Relaxed structures: Ag6GaSn

In Ag6GaSn, one Ag atom in 24 (next to 8 Ag and 4 Ga) was replaced by Pd, Cd or Pb. All runs used one cell of 32 atoms, in which the atoms and the lattice relaxed.

Ag6GaSn (P4/mmm), relaxed in r2SCAN:
{"group": "P4/mmm", "cell": {"a": 4.178, "c": 8.195}, "sites": [["Ag", "1a", 0, 0, 0], ["Ag", "1b", 0, 0, 0.5], ["Ag", "4i", 0, 0.5, 0.2394], ["Ga", "1c", 0.5, 0.5, 0], ["Sn", "1d", 0.5, 0.5, 0.5]]}

Ag6GaSn (P4/mmm), relaxed in PBEsol:
{"group": "P4/mmm", "cell": {"a": 4.128, "c": 8.117}, "sites": [["Ag", "1a", 0, 0, 0], ["Ag", "1b", 0, 0, 0.5], ["Ag", "4i", 0, 0.5, 0.2399], ["Ga", "1c", 0.5, 0.5, 0], ["Sn", "1d", 0.5, 0.5, 0.5]]}

Pd substituting for Ag (next to 8 Ag and 4 Ga) in Ag6GaSn (P4/mmm), 1 in 24, relaxed in r2SCAN:
{"group": "I4/mmm", "cell": {"a": 8.307, "c": 16.49}, "sites": [["Ag", "2b", 0, 0, 0.5], ["Ag", "4c", 0, 0.5, 0], ["Ag", "4d", 0, 0.5, 0.25], ["Ag", "4e", 0, 0, 0.2554], ["Ag", "16n", 0, 0.248, 0.1223], ["Ag", "16n", 0, 0.2508, 0.3832], ["Ga", "8h", 0.2346, 0.2346, 0], ["Pd", "2a", 0, 0, 0], ["Sn", "8f", 0.25, 0.25, 0.25]]}

Pd substituting for Ag (next to 8 Ag and 4 Ga) in Ag6GaSn (P4/mmm), 1 in 24, relaxed in PBEsol:
{"group": "I4/mmm", "cell": {"a": 8.218, "c": 16.288}, "sites": [["Ag", "2b", 0, 0, 0.5], ["Ag", "4c", 0, 0.5, 0], ["Ag", "4d", 0, 0.5, 0.25], ["Ag", "4e", 0, 0, 0.2544], ["Ag", "16n", 0, 0.2483, 0.1221], ["Ag", "16n", 0, 0.2506, 0.3825], ["Ga", "8h", 0.2368, 0.2368, 0], ["Pd", "2a", 0, 0, 0], ["Sn", "8f", 0.25, 0.25, 0.25]]}

Cd substituting for Ag (next to 8 Ag and 4 Ga) in Ag6GaSn (P4/mmm), 1 in 24, relaxed in r2SCAN:
{"group": "I4/mmm", "cell": {"a": 8.373, "c": 16.429}, "sites": [["Ag", "2b", 0, 0, 0.5], ["Ag", "4c", 0, 0.5, 0], ["Ag", "4d", 0, 0.5, 0.25], ["Ag", "4e", 0, 0, 0.2495], ["Ag", "16n", 0, 0.25, 0.3795], ["Ag", "16n", 0, 0.2511, 0.1197], ["Cd", "2a", 0, 0, 0], ["Ga", "8h", 0.2436, 0.2436, 0.5], ["Sn", "8f", 0.25, 0.25, 0.25]]}

Cd substituting for Ag (next to 8 Ag and 4 Ga) in Ag6GaSn (P4/mmm), 1 in 24, relaxed in PBEsol:
{"group": "I4/mmm", "cell": {"a": 8.273, "c": 16.272}, "sites": [["Ag", "2b", 0, 0, 0.5], ["Ag", "4c", 0, 0.5, 0], ["Ag", "4d", 0, 0.5, 0.25], ["Ag", "4e", 0, 0, 0.2494], ["Ag", "16n", 0, 0.25, 0.3792], ["Ag", "16n", 0, 0.2511, 0.1198], ["Cd", "2a", 0, 0, 0], ["Ga", "8h", 0.2433, 0.2433, 0.5], ["Sn", "8f", 0.25, 0.25, 0.25]]}

Pb substituting for Ag (next to 8 Ag and 4 Ga) in Ag6GaSn (P4/mmm), 1 in 24, relaxed in r2SCAN:
{"group": "I4/mmm", "cell": {"a": 8.432, "c": 16.535}, "sites": [["Ag", "2b", 0, 0, 0.5], ["Ag", "4c", 0, 0.5, 0], ["Ag", "4d", 0, 0.5, 0.25], ["Ag", "4e", 0, 0, 0.2494], ["Ag", "16n", 0, 0.2487, 0.379], ["Ag", "16n", 0, 0.2584, 0.1232], ["Ga", "8h", 0.2379, 0.2379, 0.5], ["Pb", "2a", 0, 0, 0], ["Sn", "8f", 0.25, 0.25, 0.25]]}

Pb substituting for Ag (next to 8 Ag and 4 Ga) in Ag6GaSn (P4/mmm), 1 in 24, relaxed in PBEsol:
{"group": "I4/mmm", "cell": {"a": 8.33, "c": 16.362}, "sites": [["Ag", "2b", 0, 0, 0.5], ["Ag", "4c", 0, 0.5, 0], ["Ag", "4d", 0, 0.5, 0.25], ["Ag", "4e", 0, 0, 0.249], ["Ag", "16n", 0, 0.2488, 0.3786], ["Ag", "16n", 0, 0.2581, 0.123], ["Ga", "8h", 0.2375, 0.2375, 0.5], ["Pb", "2a", 0, 0, 0], ["Sn", "8f", 0.25, 0.25, 0.25]]}
